Relaxed structures: RuIrCo

Hydrostatic pressure was applied to RuIrCo. The atoms and the lattice relaxed at each pressure.

RuIrCo (P3m1), at 3 GPa, spin-polarized, relaxed in PBEsol:
{"group": "P3m1", "cell": {"a": 2.634, "c": 6.304}, "sites": [["Co", "1a", 0, 0, 0.0036], ["Ir", "1c", "2/3", "1/3", 0.6727], ["Ru", "1b", "1/3", "2/3", 0.3236]]}

RuIrCo (P3m1), at 6 GPa, spin-polarized, relaxed in PBEsol:
{"group": "P3m1", "cell": {"a": 2.626, "c": 6.283}, "sites": [["Co", "1a", 0, 0, 0.9964], ["Ir", "1b", "1/3", "2/3", 0.327], ["Ru", "1c", "2/3", "1/3", 0.6766]]}

RuIrCo (P3m1), at 12 GPa, spin-polarized, relaxed in PBEsol:
{"group": "P3m1", "cell": {"a": 2.612, "c": 6.244}, "sites": [["Co", "1a", 0, 0, 0.9964], ["Ir", "1b", "1/3", "2/3", 0.3266], ["Ru", "1c", "2/3", "1/3", 0.677]]}
